Relaxed structures: MoSSe

A uniaxial stress strained a sheet of MoSSe in its plane, at right angles to a shortest lattice vector. Positive strain is tensile. The atoms and the rest of the lattice relaxed, so that the only stress is the imposed one.

A sheet of MoSSe, -0.8% uniaxial strain in its plane, at right angles to a shortest lattice vector, relaxed in LDA (VASP):
3
Lattice="0 3.1907 0 -2.7361 -1.5954 0 0 0 16.2504" pbc="T T F"
Se -0.913 1.595 6.513
Mo -1.822 0 8.212
S -0.913 1.595 9.737

A sheet of MoSSe, +0.8% uniaxial strain in its plane, at right angles to a shortest lattice vector, relaxed in LDA (VASP):
3
Lattice="0 3.1794 0 -2.7802 -1.5897 0 0 0 16.2504" pbc="T T F"
Se -0.926 1.59 6.521
Mo -1.856 0 8.212
S -0.925 1.59 9.73

A sheet of MoSSe, +1.6% uniaxial strain in its plane, at right angles to a shortest lattice vector, relaxed in LDA (VASP):
3
Lattice="0 3.1743 0 -2.8023 -1.5871 0 0 0 16.2504" pbc="T T F"
Se -0.932 1.587 6.525
Mo -1.873 0 8.212
S -0.932 1.587 9.726

A sheet of MoSSe, +1.6% uniaxial strain in its plane, at right angles to a shortest lattice vector, other dimensions held, relaxed in LDA (VASP):
3
Lattice="0 3.1849 0 -2.8023 -1.5924 0 0 0 16.2504" pbc="T T F"
Se -0.932 1.592 6.527
Mo -1.872 0 8.212
S -0.932 1.592 9.724
